Monoclinic Ag2Zn8Ga from first principles

The starting structure is a calculated one from the Alexandria database (agm005969214).

The geometry is from r2SCAN (our DFT code, 500 eV cutoff) under symmetry constraints. Single-point runs followed with the hybrid HISS (our DFT code). Values from PBEsol (our DFT code) and the machine-learned potential PET-OMAD-S follow a separate relaxation.

Computing times, on virtual CPUs of a shared AMD EPYC server
Method | k-points | One run
r2SCAN (our DFT code) | 9×9×5 | 2.5 min on 1 CPU
r2SCAN (VASP) | 9×9×5 | not given
PBEsol (our DFT code) | 9×9×5 | 98 s on 1 CPU
r2SCAN+rVV10 (our DFT code) | 9×9×5 | 87 s on 1 CPU
HSE06 (our DFT code) | 9×9×5 | 96 s on 12 CPUs
HISS (our DFT code) | 9×9×5 | 93 s on 12 CPUs
PET-OMAD-S | n/a | under 1 s on 1 CPU
One run is the wall time to compute the 11-atom cell from scratch, at fixed geometry with those k-points, plus any analysis of its bands, orbitals and charges, which differs between methods.

HISS tends to make a metal's bands too wide and its moments too large, so a GGA is often nearer to measurement. HISS is a doubly range-separated hybrid on PBE, with exact exchange only at middle range. The density of states is a broadened average over interpolated bands, and can be 20% or more from the value at the Fermi level itself.

The crystal is monoclinic (C2/m). Its primitive cell in extended XYZ format, in Å:
11
Lattice="6.8569 -1.8982 -0.0348 6.8569 1.8982 -0.0348 -1.2407 0 6.4139" pbc="T T T"
Zn 0.66 0 2.969
Zn 11.813 0 3.375
Zn 1.33 0 5.885
Zn 11.143 0 0.459
Zn 3.972 0 5.143
Zn 8.502 0 1.202
Zn 5.969 0 1.733
Zn 6.504 0 4.611
Ga 0 0 0
Ag 3.336 0 2.223
Ag 9.137 0 4.121

At 0 K, PBEsol finds almost no stiffness against one strain. In r2SCAN it is unstable against its elements.

Property | r2SCAN | PBEsol | PET-OMAD-S | HISS
Formation energy (eV/atom) | 0.029 | 0.001 | −0.025 | n/a
Volume per atom (Å³) | 15.16 | 14.90 | 14.72 | n/a
Bulk modulus (GPa) | n/a | n/a | 88 | n/a
Density of states within 0.4 eV of E_F (states/eV per atom) | 0.27 | 0.28 | n/a | 0.23
Highest phonon at Γ (cm⁻¹) | n/a | 197 | 190 | n/a

It has no band gap in r2SCAN. It has none in HSE06 or HISS either.